Relaxed structures: Cd3AsSb

In Cd3AsSb, every Sb atom was replaced by P or Bi. Each began in the structure of Cd3AsSb, and the atoms and the lattice relaxed within its symmetry.

Cd3AsSb (Cmme), unstable to distortion according to a learned potential, relaxed in PBE (VASP):
{"group": "Cmme", "cell": {"a": 8.746, "b": 9.781, "c": 6.844}, "sites": [["As", "4c", 0, 0, 0], ["Cd", "4g", 0, 0.25, 0.1907], ["Cd", "8l", 0.25, 0, 0.2534], ["Sb", "4f", 0.25, 0.25, 0.5]]}

Cd3AsP (Cmme), unstable to distortion according to a learned potential, relaxed in PBE (VASP):
{"group": "Cmme", "cell": {"a": 8.77, "b": 9.176, "c": 6.395}, "sites": [["As", "4e", 0.25, 0.25, 0], ["Cd", "4g", 0, 0.25, 0.2795], ["Cd", "8l", 0.25, 0, 0.2494], ["P", "4d", 0, 0, 0.5]]}

Cd3AsBi (Cmme), unstable to distortion according to a learned potential, relaxed in PBE (VASP):
{"group": "Cmme", "cell": {"a": 8.267, "b": 10.326, "c": 6.997}, "sites": [["As", "4c", 0, 0, 0], ["Bi", "4f", 0.25, 0.25, 0.5], ["Cd", "4g", 0, 0.25, 0.1472], ["Cd", "8l", 0.25, 0, 0.2629]]}
